Relaxed structures: Na6SbBi

A uniaxial stress strained Na6SbBi along [1-100]. Positive strain is tensile. The atoms and the rest of the lattice relaxed, so that the only stress is the imposed one.

Na6SbBi (P-6m2), -0.5% uniaxial strain along [1-100], relaxed in PBE:
{"group": "Amm2", "cell": {"a": 9.652, "b": 5.436, "c": 9.35}, "sites": [["Bi", "2a", 0, 0, 0.3343], ["Na", "2a", 0, 0, 0.0003], ["Na", "2b", 0.5, 0, 0.9994], ["Na", "4c", 0.1703, 0, 0.6669], ["Na", "4c", 0.335, 0, 0.3333], ["Sb", "2b", 0.5, 0, 0.6655]]}

Na6SbBi (P-6m2), +0.5% uniaxial strain along [1-100], relaxed in PBE:
{"group": "Amm2", "cell": {"a": 9.647, "b": 5.414, "c": 9.444}, "sites": [["Bi", "2a", 0, 0, 0.6677], ["Na", "2a", 0, 0, 0.0004], ["Na", "2b", 0.5, 0, 0.9993], ["Na", "4c", 0.1704, 0, 0.3336], ["Na", "4c", 0.3349, 0, 0.6667], ["Sb", "2b", 0.5, 0, 0.3321]]}

Na6SbBi (P-6m2), +1% uniaxial strain along [1-100], relaxed in PBE:
{"group": "Amm2", "cell": {"a": 9.647, "b": 5.403, "c": 9.491}, "sites": [["Bi", "2a", 0, 0, 0.6688], ["Na", "2a", 0, 0, 0.0008], ["Na", "2b", 0.5, 0, 0.9986], ["Na", "4c", 0.1705, 0, 0.3338], ["Na", "4c", 0.3349, 0, 0.6667], ["Sb", "2b", 0.5, 0, 0.3308]]}

Na6SbBi (P-6m2), +1% uniaxial strain along [1-100], other dimensions held, relaxed in PBE:
{"group": "Amm2", "cell": {"a": 9.649, "b": 5.425, "c": 9.491}, "sites": [["Bi", "2a", 0, 0, 0.6681], ["Na", "2a", 0, 0, 0.0006], ["Na", "2b", 0.5, 0, 0.999], ["Na", "4c", 0.1706, 0, 0.3337], ["Na", "4c", 0.3348, 0, 0.6667], ["Sb", "2b", 0.5, 0, 0.3315]]}
